Relaxed structures: NbMnGa

In NbMnGa, every Ga atom was replaced by Al or In. Each began in the structure of NbMnGa, and the atoms and the lattice relaxed within its symmetry.

NbMnGa (P63/mmc), spin-polarized, relaxed in LDA (our DFT code):
{"group": "P6_3/mmc", "cell": {"a": 4.294, "c": 5.212}, "sites": [["Ga", "2d", "1/3", "2/3", 0.75], ["Mn", "2c", "1/3", "2/3", 0.25], ["Nb", "2a", 0, 0, 0]]}

NbMnGa (P63/mmc), spin-polarized, relaxed in r2SCAN (our DFT code) (doubtful):
{"group": "P6_3/mmc", "cell": {"a": 4.421, "c": 5.466}, "sites": [["Ga", "2d", "1/3", "2/3", 0.75], ["Mn", "2c", "1/3", "2/3", 0.25], ["Nb", "2a", 0, 0, 0]]}

NbMnAl (P63/mmc), spin-polarized, relaxed in LDA (our DFT code):
{"group": "P6_3/mmc", "cell": {"a": 4.341, "c": 5.205}, "sites": [["Al", "2d", "1/3", "2/3", 0.75], ["Mn", "2c", "1/3", "2/3", 0.25], ["Nb", "2a", 0, 0, 0]]}

NbMnIn (P63/mmc), spin-polarized, relaxed in LDA (our DFT code):
{"group": "P6_3/mmc", "cell": {"a": 4.528, "c": 5.378}, "sites": [["In", "2d", "1/3", "2/3", 0.75], ["Mn", "2c", "1/3", "2/3", 0.25], ["Nb", "2a", 0, 0, 0]]}

NbMnIn (P63/mmc), spin-polarized, relaxed in r2SCAN (our DFT code):
{"group": "P6_3/mmc", "cell": {"a": 4.674, "c": 5.651}, "sites": [["In", "2d", "1/3", "2/3", 0.75], ["Mn", "2c", "1/3", "2/3", 0.25], ["Nb", "2a", 0, 0, 0]]}

NbMnAl (P63/mmc), held on the lattice of NbMnGa, spin-polarized, relaxed in PBEsol (VASP):
{"group": "P6_3/mmc", "cell": {"a": 4.343, "c": 5.292}, "sites": [["Al", "2d", "1/3", "2/3", 0.75], ["Mn", "2c", "1/3", "2/3", 0.25], ["Nb", "2a", 0, 0, 0]]}

NbMnAl (P63/mmc), held on the lattice of NbMnGa, spin-polarized, relaxed in LDA (our DFT code):
{"group": "P6_3/mmc", "cell": {"a": 4.294, "c": 5.212}, "sites": [["Al", "2d", "1/3", "2/3", 0.75], ["Mn", "2c", "1/3", "2/3", 0.25], ["Nb", "2a", 0, 0, 0]]}

NbMnAl (P63/mmc), held on the lattice of NbMnGa, spin-polarized, relaxed in r2SCAN (our DFT code) (doubtful):
{"group": "P6_3/mmc", "cell": {"a": 4.421, "c": 5.465}, "sites": [["Al", "2d", "1/3", "2/3", 0.75], ["Mn", "2c", "1/3", "2/3", 0.25], ["Nb", "2a", 0, 0, 0]]}
